Relaxed structures: YScInN3

One point defect at a time was put into YScInN3: Y vacancy; In vacancy. The perfect cell has 24 atoms. Its lattice was held, and the atoms relaxed.

A neutral In vacancy in YScInN3 (P3m1), 24-atom cell, relaxed in r2SCAN (VASP):
{"group": "P3m1", "cell": {"a": 6.677, "c": 8.015}, "sites": [["In", "3d", 0.3317, 0.1658, 0.0057], ["N", "1a", 0, 0, 0.1722], ["N", "1b", "1/3", "2/3", 0.4879], ["N", "1c", "2/3", "1/3", 0.8445], ["N", "3d", 0.1582, 0.3163, 0.8279], ["N", "3d", 0.3365, 0.1683, 0.4874], ["N", "3d", 0.5068, 0.0136, 0.1865], ["Sc", "1c", "2/3", "1/3", 0.3332], ["Sc", "3d", 0.1728, 0.3455, 0.3175], ["Y", "1a", 0, 0, 0.6532], ["Y", "3d", 0.0057, 0.5028, 0.6766]]}
